Crystal record: PbAlGeH (P3m1)

PbAlGeH was modelled from SrAlGeH (P3m1) by replacing Sr by Pb.

How was it computed?
PBEsol: plane-wave DFT (VASP), gave the structure
PET-MAD-S 1.6: machine-learned potential, relaxed for itself
RPBE: plane-wave DFT (GPAW), relaxed for itself

Computing times, on virtual CPUs of a shared server
Method | k-points | One run
PBEsol (VASP) | 10×10×8 | not given
RPBE (GPAW) | 10×10×8 | 58 s on 2 CPUs
r2SCAN (GPAW) | 10×10×8 | 2.5 min on 2 CPUs
PET-MAD-S 1.6 | n/a | under 1 s on 1 CPU
One run is the wall time to compute the 4-atom cell from scratch, at fixed geometry with those k-points, plus any analysis of its bands, orbitals and charges, which differs between methods.

The density of states is a broadened average over interpolated bands, and can be 20% or more from the value at the Fermi level itself. PBEsol: This metal's phonons change too much with the k-mesh or smearing to give.

Where are the atoms?
Trigonal, P3m1 (No. 156), with a = 4.220 Å, c = 4.750 Å
H 1a (0, 0, 0.090)
Al 1a (0, 0, 0.454)
Ge 1c (2/3, 1/3, 0.590)
Pb 1b (1/3, 2/3, 0.996)

What does the calculation predict?
Property | Method and value
Formation energy (eV/atom) | PBEsol gives 0.141, PET-MAD-S 1.6 gives 0.161, RPBE gives 0.200
Volume per atom (Å³) | PBEsol gives 18.32, PET-MAD-S 1.6 gives 19.88, RPBE gives 20.11
Density of states at E_F (states/eV per atom) | PBEsol gives 0.12, RPBE gives 0.13

It has no band gap in PBEsol.

What is known of its stability?
At 0 K, PBEsol finds it unstable, with imaginary vibration at the zone centre (down to 28i cm⁻¹). In PBEsol it is unstable against its elements.